Mg2CdPb (Pmm2)

The starting structure is that of MgCd (Pmma), with half of the Cd replaced by Pb in one ordered arrangement.

Method
We optimised the atoms and lattice with plane-wave PBE in VASP, keeping the symmetry. For comparison we relaxed it with the machine-learned potential MACE-MPA-0.

Computing times, on virtual CPUs of a shared server
Method | k-points | One run
PBE (VASP) | 11×7×7 | 2.4 min on 1 CPU
TPSS (VASP) | 11×7×7 | 7.1 min on 1 CPU
MACE-MPA-0 | n/a | under 1 s on 1 CPU
One run is the wall time to compute the 4-atom cell from scratch, at fixed geometry with those k-points, plus any analysis of its bands, orbitals and charges, which differs between methods.

The density of states is a broadened average over interpolated bands, and can be 20% or more from the value at the Fermi level itself. The Fermi velocity is from interpolated bands, which at times puts it 10 to 20% too low. A review of the runs doubts the density of states and mean Fermi velocity from PBE (VASP), PBE (CP2K) and TPSS (VASP), as the k-mesh, or the interpolation on it, may be too coarse.

Structure
The crystal is orthorhombic (Pmm2). Its primitive cell in extended XYZ format, in Å:
4
Lattice="0 0 3.3711 -5.3449 0 0 0 -5.3981 0" pbc="T T T"
Mg 0 -3.723 1.686
Mg -2.672 -1.621 1.686
Cd 0 -1.116 0
Pb -2.672 -4.337 0

Properties
Formation energy (eV/atom): PBE gives −0.054, MACE-MPA-0 gives −0.055
Volume per atom (Å³): PBE gives 24.32, MACE-MPA-0 gives 24.35
Bulk modulus (GPa): MACE-MPA-0 gives 36
Density of states at E_F (states/eV per atom): PBE gives 0.35
Mean Fermi velocity (10⁵ m/s): PBE gives 9.6

It has no band gap in PBE. Local-orbital PBE in the program CP2K has no result, as it failed a test of convergence.

Stability
At 0 K, MACE-MPA-0 finds no imaginary vibration in a supercell of 64 atoms.